Relaxed structures: VF3

In VF3, a fraction x of the V atoms was replaced by Cr. Every composition used one cell of 8 atoms with 2 of these sites, and the atoms and the lattice relaxed.

VF3 (R-3c), spin-polarized, relaxed in r2SCAN (VASP):
{"group": "R-3c", "cell": {"a": 5.011, "c": 13.527}, "sites": [["F", "18e", 0, 0.3729, 0.25], ["V", "6b", 0, 0, 0]]}

VF3 (R-3c), spin-polarized, relaxed in LDA (SIESTA):
{"group": "R-3c", "cell": {"a": 4.774, "c": 13.391}, "sites": [["F", "18e", 0, 0.3538, 0.25], ["V", "6b", 0, 0, 0]]}

VCrF6 (R-3), spin-polarized, relaxed in LDA (SIESTA):
{"group": "R-3", "cell": {"a": 4.728, "c": 13.266}, "sites": [["Cr", "3b", 0, 0, 0.5], ["F", "18f", 0.0007, 0.6522, 0.7506], ["V", "3a", 0, 0, 0]]}

CrF3 (R-3c), spin-polarized, relaxed in r2SCAN (VASP):
{"group": "R-3c", "cell": {"a": 4.895, "c": 13.3}, "sites": [["Cr", "6b", 0, 0, 0], ["F", "18e", 0, 0.3652, 0.25]]}

CrF3 (R-3c), spin-polarized, relaxed in LDA (SIESTA):
{"group": "R-3c", "cell": {"a": 4.697, "c": 13.065}, "sites": [["Cr", "6b", 0, 0, 0], ["F", "18e", 0, 0.3458, 0.25]]}
